Crystal record: SrPb2SnTe3S (Pm)

SrPb2SnTe3S was built from CaPb2SnTe4 (P2/m) by replacing 25% of the Te by S in an ordered pattern, then replacing Ca by Sr.

Method
The geometry is from r2SCAN (VASP, 450 eV cutoff) under symmetry constraints. Single-point runs followed with the hybrid HSE06 (VASP). Values from PBEsol (VASP) follow a separate relaxation.

Computing times, on virtual CPUs of a shared Intel Xeon server
Method | k-points | One run
r2SCAN (VASP) | 4×6×4 | not given
r2SCAN (GPAW) | 4×6×4 | 4.1 min on 6 CPUs
PBEsol (VASP) | 4×6×4 | not given
mTASK (VASP) | 4×6×4 | not given
Hartree-Fock (VASP) | 2×3×2 | not given
HSE06 (VASP) | 2×4×2 | not given
One run is the wall time to compute the 8-atom cell from scratch, at fixed geometry with those k-points, plus any analysis of its bands, orbitals and charges, which differs between methods. Semilocal runs correct the energies, forces and stresses of HSE06 (VASP) for a coarse k-mesh, and a single run's time leaves them out.

Spin-orbit coupling is left out of the properties listed below, though the crystal holds Pb and Te. The formation energy's elemental references include the S8 molecule. The HSE06 k-mesh is coarse, which can put its gap about 0.1 eV off.

Properties
Property | r2SCAN | HSE06 | PBEsol
Band gap (eV) | 0.93 | 1.11 | 0.62
Formation energy (eV/atom) | −0.835 | n/a | −0.697
Volume per atom (Å³) | 33.73 | n/a | 32.12
Harmonic-mean electron mass (m_e) | 0.340 | 0.318 | n/a

In r2SCAN the gap is indirect; the valence edge is mainly Te p and Sn s; the conduction edge is mainly Sn p and Pb p. Hartree-Fock typically makes a semiconductor's gap 5.9 eV too wide. Hartree-Fock in the program VASP disagrees on the band gap, giving 5.10 eV. mTASK in the program VASP disagrees on the band gap, giving 1.41 eV.

Stability
At 0 K, the machine-learned potential PET-MAD-S 1.6 finds no imaginary vibration in a supercell of 64 atoms.

Structure
data_SrPb2SnTe3S
_symmetry_space_group_name_H-M 'Pm'
_symmetry_Int_Tables_number 6
_cell_length_a 7.927
_cell_length_b 4.501
_cell_length_c 7.936
_cell_angle_alpha 90
_cell_angle_beta 107.61
_cell_angle_gamma 90
loop_
_atom_site_label
_atom_site_fract_x
_atom_site_fract_y
_atom_site_fract_z
Sr1 0.0109 0 0.9807
Sn1 0.0368 0.5 0.5382
S1 0.2131 0 0.7161
Te1 0.7418 0 0.2469
Te2 0.2468 0.5 0.2532
Te3 0.7458 0.5 0.7405
Pb1 0.5182 0.5 0.0188
Pb2 0.4866 0 0.5056